Relaxed structures: TiSi

Shear strain was applied to TiSi between [100] and [010]. The strain is the decrease of the right angle between them, in hundredths of a radian. Only the atoms relaxed in the strained cells.

TiSi (Pnma), relaxed in revTPSS (VASP):
{"group": "Pnma", "cell": {"a": 6.45, "b": 3.623, "c": 4.966}, "sites": [["Si", "4c", 0.044, 0.25, 0.6454], ["Ti", "4c", 0.1758, 0.25, 0.1291]]}

TiSi (Pnma), +1.12% shear strain between [100] and [010], relaxed in r2SCAN (our DFT code):
{"group": "P2_1/c", "cell": {"a": 3.634, "b": 4.988, "c": 6.505, "beta": 90.64}, "sites": [["Si", "4e", 0.2497, 0.6448, 0.9562], ["Ti", "4e", 0.2504, 0.1286, 0.8239]]}

TiSi (Pnma), +1.12% shear strain between [100] and [010], relaxed in PBEsol (our DFT code):
{"group": "P2_1/c", "cell": {"a": 3.622, "b": 4.963, "c": 6.455, "beta": 90.64}, "sites": [["Si", "4e", 0.2497, 0.6464, 0.9559], ["Ti", "4e", 0.2504, 0.1294, 0.8238]]}

TiSi (Pnma), +1.12% shear strain between [100] and [010], relaxed in revTPSS (VASP):
{"group": "P2_1/c", "cell": {"a": 3.623, "b": 4.966, "c": 6.45, "beta": 90.64}, "sites": [["Si", "4e", 0.2497, 0.6454, 0.956], ["Ti", "4e", 0.2504, 0.1291, 0.8242]]}

TiSi (Pnma), +1.12% shear strain between [100] and [010], relaxed in HSE06 (our DFT code):
{"group": "P2_1/c", "cell": {"a": 3.618, "b": 4.981, "c": 6.463, "beta": 90.64}, "sites": [["Si", "4e", 0.2497, 0.6454, 0.9551], ["Ti", "4e", 0.2503, 0.1277, 0.8256]]}

TiSi (Pnma), +1.12% shear strain between [100] and [010], relaxed in LDA (CP2K):
{"group": "P2_1/c", "cell": {"a": 3.578, "b": 4.925, "c": 6.422, "beta": 90.64}, "sites": [["Si", "4e", 0.2497, 0.6471, 0.9551], ["Ti", "4e", 0.2504, 0.1289, 0.8241]]}

TiSi (Pnma), +2.25% shear strain between [100] and [010], relaxed in r2SCAN (our DFT code):
{"group": "P2_1/c", "cell": {"a": 3.635, "b": 4.988, "c": 6.505, "beta": 91.29}, "sites": [["Si", "4e", 0.2493, 0.6447, 0.9562], ["Ti", "4e", 0.2508, 0.1285, 0.8239]]}

TiSi (Pnma), +2.25% shear strain between [100] and [010], relaxed in PBEsol (our DFT code):
{"group": "P2_1/c", "cell": {"a": 3.622, "b": 4.963, "c": 6.455, "beta": 91.29}, "sites": [["Si", "4e", 0.2493, 0.6464, 0.9559], ["Ti", "4e", 0.2508, 0.1293, 0.8239]]}

TiSi (Pnma), +2.25% shear strain between [100] and [010], relaxed in revTPSS (VASP):
{"group": "P2_1/c", "cell": {"a": 3.624, "b": 4.966, "c": 6.45, "beta": 91.29}, "sites": [["Si", "4e", 0.2493, 0.6453, 0.956], ["Ti", "4e", 0.2508, 0.1289, 0.8243]]}

TiSi (Pnma), +2.25% shear strain between [100] and [010], relaxed in HSE06 (our DFT code):
{"group": "P2_1/c", "cell": {"a": 3.618, "b": 4.981, "c": 6.464, "beta": 91.29}, "sites": [["Si", "4e", 0.2494, 0.6454, 0.9551], ["Ti", "4e", 0.2507, 0.1276, 0.8256]]}

TiSi (Pnma), +2.25% shear strain between [100] and [010], relaxed in LDA (CP2K):
{"group": "P2_1/c", "cell": {"a": 3.578, "b": 4.925, "c": 6.423, "beta": 91.29}, "sites": [["Si", "4e", 0.2494, 0.647, 0.9551], ["Ti", "4e", 0.2508, 0.1288, 0.8242]]}

TiSi (Pnma), +3.38% shear strain between [100] and [010], relaxed in r2SCAN (our DFT code):
{"group": "P2_1/c", "cell": {"a": 3.635, "b": 4.988, "c": 6.506, "beta": 91.94}, "sites": [["Si", "4e", 0.249, 0.6446, 0.9562], ["Ti", "4e", 0.2512, 0.1283, 0.8241]]}

TiSi (Pnma), +3.38% shear strain between [100] and [010], relaxed in PBEsol (our DFT code):
{"group": "P2_1/c", "cell": {"a": 3.622, "b": 4.963, "c": 6.455, "beta": 91.94}, "sites": [["Si", "4e", 0.249, 0.6462, 0.956], ["Ti", "4e", 0.2512, 0.1291, 0.824]]}

TiSi (Pnma), +3.38% shear strain between [100] and [010], relaxed in revTPSS (VASP):
{"group": "P2_1/c", "cell": {"a": 3.624, "b": 4.966, "c": 6.451, "beta": 91.94}, "sites": [["Si", "4e", 0.249, 0.6452, 0.956], ["Ti", "4e", 0.2513, 0.1288, 0.8244]]}

TiSi (Pnma), +3.38% shear strain between [100] and [010], relaxed in HSE06 (our DFT code):
{"group": "P2_1/c", "cell": {"a": 3.618, "b": 4.981, "c": 6.464, "beta": 91.94}, "sites": [["Si", "4e", 0.2491, 0.6452, 0.9551], ["Ti", "4e", 0.251, 0.1274, 0.8258]]}

TiSi (Pnma), +3.38% shear strain between [100] and [010], relaxed in LDA (CP2K):
{"group": "P2_1/c", "cell": {"a": 3.578, "b": 4.925, "c": 6.423, "beta": 91.94}, "sites": [["Si", "4e", 0.249, 0.6469, 0.9552], ["Ti", "4e", 0.2512, 0.1286, 0.8243]]}
